NbWSTe3 (P3m1)

This crystal was derived from MoReSTe3 (P3m1; itself made from MoTe2 by substitution) by replacing Mo by Nb, then replacing Re by W.

Method
VASP relaxed the cell in r2SCAN+rVV10, with PBE PAW potentials (S, Nb_sv, Te, W_sv), a 450 eV cutoff, Gaussian smearing of 0.1 eV. A copy was also relaxed with rev-vdW-DF2 (VASP).

Computing times, on virtual CPUs of a shared Intel Xeon server
Method | k-points | One run
r2SCAN+rVV10 (VASP) | 12×12×3 | 4.1 min on 2 CPUs
rev-vdW-DF2 (VASP) | 12×12×3 | 2.2 min on 1 CPU
LAK (VASP) | 12×12×3 | 5.8 min on 1 CPU
One run is the wall time to compute the 6-atom cell from scratch, at fixed geometry with those k-points, plus any analysis of its bands, orbitals and charges, which differs between methods.

The formation energy's elemental references include the S8 molecule. The density of states is a broadened average over interpolated bands, and can be 20% or more from the value at the Fermi level itself.

Structure
The crystal is trigonal (P3m1). Its primitive cell in extended XYZ format, in Å:
6
Lattice="3.4964 0 0 -1.7482 3.028 0 0 0 13.8074" pbc="T T T"
S 1.748 1.009 5.115
Nb 1.748 1.009 10.253
Te 0 2.019 8.352
Te 1.748 1.009 1.847
Te 0 2.019 12.158
W 0 2.019 3.697

Properties
Property | r2SCAN+rVV10 | rev-vdW-DF2
Formation energy (eV/atom) | −0.427 | −0.388
Volume per atom (Å³) | 24.36 | 23.94
Density of states at E_F (states/eV per atom) | 0.63 | 0.75

It has no band gap in r2SCAN+rVV10, and the states at the Fermi level are mainly Nb d and Te p.